Relaxed structures: Co3BSn

One point defect at a time was put into Co3BSn: B vacancy; Sn vacancy. The perfect cell has 35 atoms. Its lattice was held, and the atoms relaxed.

A neutral B vacancy in Co3BSn (Pm-3m), 35-atom cell, spin-polarized, relaxed in r2SCAN:
{"group": "R-3", "cell": {"a": 14.321, "c": 6.629}, "sites": [["B", "18f", 0.0443, 0.8123, 0.6772], ["Co", "9d", 0, 0.5, 0.5], ["Co", "18f", 0.0206, 0.403, 0.8286], ["Co", "18f", 0.022, 0.9087, 0.8407], ["Co", "18f", 0.073, 0.215, 0.5], ["Sn", "3b", 0, 0, 0.5], ["Sn", "18f", 0.0472, 0.8107, 0.1661]]}

A neutral B vacancy in Co3BSn (Pm-3m), 35-atom cell, spin-polarized, relaxed in PBEsol:
{"group": "R-3", "cell": {"a": 14.288, "c": 6.614}, "sites": [["B", "18f", 0.044, 0.8125, 0.6783], ["Co", "9d", 0, 0.5, 0.5], ["Co", "18f", 0.0209, 0.4035, 0.8268], ["Co", "18f", 0.0214, 0.9094, 0.8432], ["Co", "18f", 0.0729, 0.2139, 0.4995], ["Sn", "3b", 0, 0, 0.5], ["Sn", "18f", 0.0474, 0.8099, 0.167]]}

A neutral Sn vacancy in Co3BSn (Pm-3m), 35-atom cell, spin-polarized, relaxed in r2SCAN:
{"group": "R-3", "cell": {"a": 14.321, "c": 6.629}, "sites": [["B", "3b", 0, 0, 0.5], ["B", "18f", 0.0471, 0.8111, 0.1656], ["Co", "9e", 0, 0.5, 0], ["Co", "18f", 0.0243, 0.9039, 0.3376], ["Co", "18f", 0.025, 0.4033, 0.3273], ["Co", "18f", 0.0743, 0.2209, 0.9979], ["Sn", "18f", 0.047, 0.8117, 0.6714]]}

A neutral Sn vacancy in Co3BSn (Pm-3m), 35-atom cell, spin-polarized, relaxed in PBEsol:
{"group": "R-3", "cell": {"a": 14.288, "c": 6.614}, "sites": [["B", "3b", 0, 0, 0.5], ["B", "18f", 0.0471, 0.811, 0.1658], ["Co", "9e", 0, 0.5, 0], ["Co", "18f", 0.0244, 0.9044, 0.3367], ["Co", "18f", 0.0246, 0.4033, 0.3286], ["Co", "18f", 0.0737, 0.2194, 0.9985], ["Sn", "18f", 0.0475, 0.8117, 0.6704]]}
